Monoclinic Ir2Pt2Ni from first principles

This crystal was derived from Ir4Ni (R-3m) by replacing 50% of the Ir by Pt in an ordered pattern.

Structure relaxed by PBEsol in a DFT program. Also run on that structure: r2SCAN. Relaxed separately: the machine-learned potential SevenNet-l3i5.

Computing times, on virtual CPUs of a shared AMD EPYC server
Method | k-points | One run
PBEsol | 12×7×12 | 83 s on 16 CPUs
r2SCAN | 12×7×12 | 2.6 min on 4 CPUs
SevenNet-l3i5 | n/a | under 1 s on 1 CPU
One run is the wall time to compute the 10-atom cell from scratch, at fixed geometry with those k-points, plus any analysis of its bands, orbitals and charges, which differs between methods.

The density of states is a broadened average over interpolated bands, and can be 20% or more from the value at the Fermi level itself. The spins were started parallel, and another order may lie lower.

The crystal is monoclinic (C2/m). Its primitive cell in POSCAR format:
Ir2Pt2Ni
1.0
-2.7111 0 0
0 -4.6984 -0.0073
1.3555 0.8 10.8438
Ni Pt Ir
2 4 4
Direct
0.0012 0.0153 0.0024
0.4988 0.4847 0.9976
0.302 0.0971 0.604
0.198 0.4029 0.396
0.0924 0.6993 0.1848
0.4076 0.8007 0.8152
0.802 0.5974 0.604
0.698 0.9026 0.396
0.5943 0.1981 0.1885
0.9057 0.3019 0.8115

At 0 K, SevenNet-l3i5 finds no imaginary vibration in a supercell of 80 atoms. In PBEsol it is unstable against its elements.

Formation energy (eV/atom): PBEsol gives 0.073, SevenNet-l3i5 gives 0.082
Spin moment per atom (μB): PBEsol gives 0.06, r2SCAN gives 0.19
Volume per atom (Å³): PBEsol gives 13.81, SevenNet-l3i5 gives 14.42
Bulk modulus (GPa): SevenNet-l3i5 gives 238
Density of states within 0.4 eV of E_F (states/eV per atom): PBEsol gives 1.41, r2SCAN gives 1.10

It has no band gap in PBEsol, and the states at the Fermi level are mainly Ir d, Ni d and Pt d.